Computed properties of La5TlSe3S (Cm)

This crystal was derived from La5InSe4 (I4/m) by replacing In by Tl, then replacing 25% of the Se by S in an ordered pattern.

We optimised the atoms and lattice with plane-wave r2SCAN in VASP, keeping the symmetry. For comparison we relaxed it with PBEsol (VASP) and the machine-learned potential PET-MAD-S 1.6.

Computing times, on virtual CPUs of a shared Intel Xeon server
Method | k-points | One run
r2SCAN (VASP) | 6×6×6 | 9.5 min on 16 CPUs
PBEsol (VASP) | 6×6×6 | 3.4 min on 8 CPUs
PET-MAD-S 1.6 | n/a | under 1 s on 1 CPU
One run is the wall time to compute the 10-atom cell from scratch, at fixed geometry with those k-points, plus any analysis of its bands, orbitals and charges, which differs between methods.

The formation energy's elemental references include the S8 molecule. The density of states is a broadened average over interpolated bands, and can be 20% or more from the value at the Fermi level itself.

data_La5TlSe3S
_symmetry_space_group_name_H-M 'Cm'
_symmetry_Int_Tables_number 8
_cell_length_a 13.801
_cell_length_b 6.156
_cell_length_c 9.752
_cell_angle_alpha 90
_cell_angle_beta 134.95
_cell_angle_gamma 90
loop_
_atom_site_label
_atom_site_fract_x
_atom_site_fract_y
_atom_site_fract_z
S1 0.6986 0 0.5964
Se1 0.2989 0 0.4006
Se2 0.1041 0 0.8039
Se3 0.8973 0 0.2
Tl1 0.5008 0 0.9987
La1 0.9943 0 0.9923
La2 0.4037 0 0.2108
La3 0.6042 0 0.7929
La4 0.1942 0 0.5919
La5 0.8038 0 0.4126

Method | Formation energy (eV/atom) | Volume per atom (Å³) | Bulk modulus (GPa) | Density of states within 0.4 eV of E_F (states/eV per atom)
r2SCAN | −1.947 | 29.32 | n/a | 0.46
PBEsol | −1.715 | 28.00 | n/a | 0.51
PET-MAD-S 1.6 | −1.932 | 28.89 | 67 | n/a

It has no band gap in r2SCAN, and the states at the Fermi level are mainly La d and La f.

At 0 K, PET-MAD-S 1.6 finds no imaginary vibration in a supercell of 80 atoms. Its r2SCAN energy of mixing from La5TlSe4 and La5TlS4 in the I4/m structure is +4 meV/atom.